Relaxed structures: Cu3Al

One point defect at a time was put into Cu3Al: Al vacancy; Al-on-Cu antisite (next to 8 Cu); Cu vacancy (next to 4 Al and 4 Cu). The perfect cell has 32 atoms. Its lattice was held, and the atoms relaxed.

A neutral Al vacancy in Cu3Al (Fm-3m), 32-atom cell, relaxed in PBE:
{"group": "Fm-3m", "cell": {"a": 11.708}, "sites": [["Al", "4b", 0, 0, 0.5], ["Al", "24d", 0, 0.25, 0.25], ["Cu", "8c", 0.25, 0.25, 0.25], ["Cu", "24e", 0, 0, 0.255], ["Cu", "32f", 0.1189, 0.1189, 0.1189], ["Cu", "32f", 0.1259, 0.1259, 0.3741]]}

A neutral Al-on-Cu antisite (next to 8 Cu) in Cu3Al (Fm-3m), 32-atom cell, relaxed in PBE:
{"group": "Fm-3m", "cell": {"a": 11.708}, "sites": [["Al", "4b", 0, 0, 0.5], ["Al", "8c", 0.25, 0.25, 0.25], ["Al", "24e", 0, 0, 0.2469], ["Cu", "4a", 0, 0, 0], ["Cu", "24d", 0, 0.25, 0.25], ["Cu", "32f", 0.1248, 0.1248, 0.3752], ["Cu", "32f", 0.1256, 0.1256, 0.1256]]}

A neutral Cu vacancy (next to 4 Al and 4 Cu) in Cu3Al (Fm-3m), 32-atom cell, relaxed in PBE:
{"group": "F-43m", "cell": {"a": 11.708}, "sites": [["Al", "16e", 0.1181, 0.3819, 0.3819], ["Al", "16e", 0.1256, 0.1256, 0.6256], ["Cu", "4b", 0, 0, 0.5], ["Cu", "4c", 0.25, 0.25, 0.25], ["Cu", "4d", 0.25, 0.25, 0.75], ["Cu", "16e", 0.1215, 0.1215, 0.8785], ["Cu", "16e", 0.1253, 0.1253, 0.3747], ["Cu", "24f", 0, 0, 0.2534], ["Cu", "24g", 0.0009, 0.25, 0.25]]}
